Relaxed structures: VCo7

In VCo7, every Co atom was replaced by Ru, Rh or Ir. Each began in the structure of VCo7, and the atoms and the lattice relaxed within its symmetry.

VCo7 (P-6m2), spin-polarized, relaxed in r2SCAN (doubtful):
{"group": "P-6m2", "cell": {"a": 4.992, "c": 4.019}, "sites": [["Co", "1d", "1/3", "2/3", 0.5], ["Co", "3j", 0.001, 0.5005, 0], ["Co", "3k", 0.3401, 0.1701, 0.5], ["V", "1a", 0, 0, 0]]}

VCo7 (P-6m2), spin-polarized, relaxed in r2SCAN+rVV10 (doubtful):
{"group": "P-6m2", "cell": {"a": 4.975, "c": 4.006}, "sites": [["Co", "1d", "1/3", "2/3", 0.5], ["Co", "3j", 0.001, 0.5005, 0], ["Co", "3k", 0.34, 0.17, 0.5], ["V", "1a", 0, 0, 0]]}

VRu7 (P-6m2), relaxed in PBEsol:
{"group": "P-6m2", "cell": {"a": 5.366, "c": 4.256}, "sites": [["Ru", "1d", "1/3", "2/3", 0.5], ["Ru", "3j", 0.0029, 0.5014, 0], ["Ru", "3k", 0.3304, 0.1652, 0.5], ["V", "1a", 0, 0, 0]]}

VRu7 (P-6m2), relaxed in r2SCAN+rVV10:
{"group": "P-6m2", "cell": {"a": 5.377, "c": 4.262}, "sites": [["Ru", "1d", "1/3", "2/3", 0.5], ["Ru", "3j", 0.0033, 0.5017, 0], ["Ru", "3k", 0.3303, 0.1652, 0.5], ["V", "1a", 0, 0, 0]]}

VRh7 (P-6m2), relaxed in PBEsol:
{"group": "P-6m2", "cell": {"a": 5.374, "c": 4.281}, "sites": [["Rh", "1d", "1/3", "2/3", 0.5], ["Rh", "3j", 0.0016, 0.5008, 0], ["Rh", "3k", 0.3332, 0.1666, 0.5], ["V", "1a", 0, 0, 0]]}

VRh7 (P-6m2), relaxed in r2SCAN+rVV10:
{"group": "P-6m2", "cell": {"a": 5.386, "c": 4.288}, "sites": [["Rh", "1d", "1/3", "2/3", 0.5], ["Rh", "3j", 0.002, 0.501, 0], ["Rh", "3k", 0.3334, 0.1667, 0.5], ["V", "1a", 0, 0, 0]]}

VIr7 (P-6m2), relaxed in PBEsol:
{"group": "P-6m2", "cell": {"a": 5.435, "c": 4.339}, "sites": [["Ir", "1d", "1/3", "2/3", 0.5], ["Ir", "3j", 0.0014, 0.5007, 0], ["Ir", "3k", 0.3334, 0.1667, 0.5], ["V", "1a", 0, 0, 0]]}

VIr7 (P-6m2), relaxed in r2SCAN+rVV10:
{"group": "P-6m2", "cell": {"a": 5.44, "c": 4.343}, "sites": [["Ir", "1d", "1/3", "2/3", 0.5], ["Ir", "3j", 0.002, 0.501, 0], ["Ir", "3k", 0.3338, 0.1669, 0.5], ["V", "1a", 0, 0, 0]]}

VRh7 (P-6m2), held on the lattice of VCo7, relaxed in r2SCAN:
{"group": "P-6m2", "cell": {"a": 4.992, "c": 4.019}, "sites": [["Rh", "1d", "1/3", "2/3", 0.5], ["Rh", "3j", 0.0008, 0.5004, 0], ["Rh", "3k", 0.3318, 0.1659, 0.5], ["V", "1a", 0, 0, 0]]}

VRh7 (P-6m2), held on the lattice of VCo7, relaxed in PBEsol:
{"group": "P-6m2", "cell": {"a": 4.941, "c": 3.956}, "sites": [["Rh", "1d", "1/3", "2/3", 0.5], ["Rh", "3j", 0.0005, 0.5003, 0], ["Rh", "3k", 0.3314, 0.1657, 0.5], ["V", "1a", 0, 0, 0]]}

VRh7 (P-6m2), held on the lattice of VCo7, relaxed in r2SCAN+rVV10:
{"group": "P-6m2", "cell": {"a": 4.975, "c": 4.006}, "sites": [["Rh", "1d", "1/3", "2/3", 0.5], ["Rh", "3j", 0.0008, 0.5004, 0], ["Rh", "3k", 0.3318, 0.1659, 0.5], ["V", "1a", 0, 0, 0]]}
